Relaxed structures: HfNb2N

Superlattices of HfNb2N and ZrNb2N were built with (100) interfaces. Each has n planes of Hf and then n of Zr, and n was varied. Indices refer to the conventional cell of the ordered crystal (P4/nmm). Each stands free: its atoms and lattice relaxed, so the two kinds of layer share one in-plane lattice. The two pure crystals are given unstrained, in the same structure.

HfZrNb4N2 (P4mm), 1 + 1 superlattice, relaxed in PBEsol:
{"group": "P4mm", "cell": {"a": 3.265, "c": 11.164}, "sites": [["Hf", "1b", 0.5, 0.5, 0.9023], ["N", "1a", 0, 0, 0.9024], ["N", "1b", 0.5, 0.5, 0.096], ["Nb", "1a", 0, 0, 0.4264], ["Nb", "1a", 0, 0, 0.7128], ["Nb", "1b", 0.5, 0.5, 0.2865], ["Nb", "1b", 0.5, 0.5, 0.574], ["Zr", "1a", 0, 0, 0.0995]]}

HfZrNb4N2 (P4mm), 1 + 1 superlattice, relaxed in HSE06:
{"group": "P4mm", "cell": {"a": 3.294, "c": 11.141}, "sites": [["Hf", "1b", 0.5, 0.5, 0.9021], ["N", "1a", 0, 0, 0.9017], ["N", "1b", 0.5, 0.5, 0.0965], ["Nb", "1a", 0, 0, 0.4259], ["Nb", "1a", 0, 0, 0.7119], ["Nb", "1b", 0.5, 0.5, 0.2871], ["Nb", "1b", 0.5, 0.5, 0.5748], ["Zr", "1a", 0, 0, 0.1]]}

HfZrNb4N2 (P21/m), 2 + 2 superlattice, relaxed in PBEsol:
{"group": "P2_1/m", "cell": {"a": 6.527, "b": 3.261, "c": 11.178, "beta": 90.01}, "sites": [["Hf", "2e", 0.1249, 0.75, 0.9017], ["N", "2e", 0.1204, 0.75, 0.0954], ["N", "2e", 0.3699, 0.25, 0.9021], ["Nb", "2e", 0.1242, 0.75, 0.5747], ["Nb", "2e", 0.1254, 0.75, 0.2864], ["Nb", "2e", 0.3746, 0.25, 0.4274], ["Nb", "2e", 0.3748, 0.25, 0.713], ["Zr", "2e", 0.3752, 0.25, 0.0992]]}

HfZrNb4N2 (P21/m), 2 + 2 superlattice, relaxed in HSE06:
{"group": "P2_1/m", "cell": {"a": 6.593, "b": 3.292, "c": 11.142, "beta": 90.05}, "sites": [["Hf", "2e", 0.125, 0.75, 0.0983], ["N", "2e", 0.1202, 0.75, 0.9038], ["N", "2e", 0.37, 0.25, 0.0991], ["Nb", "2e", 0.1242, 0.75, 0.4237], ["Nb", "2e", 0.1255, 0.75, 0.7126], ["Nb", "2e", 0.3742, 0.25, 0.5731], ["Nb", "2e", 0.3754, 0.25, 0.2878], ["Zr", "2e", 0.3751, 0.25, 0.9014]]}

ZrNb2N (P4/nmm), relaxed in HSE06:
{"group": "P4/nmm", "origin": 2, "cell": {"a": 3.307, "c": 11.133}, "sites": [["N", "2c", 0.25, 0.25, 0.0995], ["Nb", "2c", 0.25, 0.25, 0.288], ["Nb", "2c", 0.25, 0.25, 0.5745], ["Zr", "2c", 0.25, 0.25, 0.9019]]}
